Relaxed structures: MnPS3

A uniaxial stress strained MnPS3 along [010]. Positive strain is tensile. Indices refer to the conventional cell of the ordered crystal (C2/m). The atoms and the rest of the lattice relaxed, so that the only stress is the imposed one.

MnPS3 (C2/m), -1.5% uniaxial strain along [010], spin-polarized, relaxed in rev-vdW-DF2 (VASP):
{"group": "C2/m", "cell": {"a": 6.024, "b": 10.24, "c": 6.718, "beta": 107.39}, "sites": [["Mn", "4g", 0, 0.3339, 0], ["P", "4i", 0.0585, 0, 0.1726], ["S", "4i", 0.2448, 0, 0.7488], ["S", "8j", 0.25, 0.3334, 0.7477]]}

MnPS3 (C2/m), -0.75% uniaxial strain along [010], spin-polarized, relaxed in rev-vdW-DF2 (VASP):
{"group": "C2/m", "cell": {"a": 6.007, "b": 10.318, "c": 6.706, "beta": 107.28}, "sites": [["Mn", "4g", 0, 0.333, 0], ["P", "4i", 0.0578, 0, 0.1727], ["S", "4i", 0.2467, 0, 0.7494], ["S", "8j", 0.2492, 0.1658, 0.2523]]}

MnPS3 (C2/m), +0.75% uniaxial strain along [010], spin-polarized, relaxed in rev-vdW-DF2 (VASP):
{"group": "C2/m", "cell": {"a": 5.979, "b": 10.474, "c": 6.683, "beta": 107.01}, "sites": [["Mn", "4g", 0, 0.3313, 0], ["P", "4i", 0.0564, 0, 0.1728], ["S", "4i", 0.2498, 0.5, 0.2497], ["S", "8j", 0.2472, 0.1643, 0.252]]}

MnPS3 (C2/m), +1.5% uniaxial strain along [010], spin-polarized, relaxed in rev-vdW-DF2 (VASP):
{"group": "C2/m", "cell": {"a": 5.965, "b": 10.552, "c": 6.666, "beta": 106.82}, "sites": [["Mn", "4g", 0, 0.3304, 0], ["P", "4i", 0.0555, 0, 0.173], ["S", "4i", 0.2477, 0.5, 0.2493], ["S", "8j", 0.246, 0.1635, 0.2522]]}

MnPS3 (C2/m), +1.5% uniaxial strain along [010], other dimensions held, spin-polarized, relaxed in rev-vdW-DF2 (VASP):
{"group": "C2/m", "cell": {"a": 5.995, "b": 10.552, "c": 6.695, "beta": 107.16}, "sites": [["Mn", "4g", 0, 0.331, 0], ["P", "4i", 0.0566, 0, 0.1726], ["S", "4i", 0.2498, 0, 0.7515], ["S", "8j", 0.2469, 0.1635, 0.2513]]}
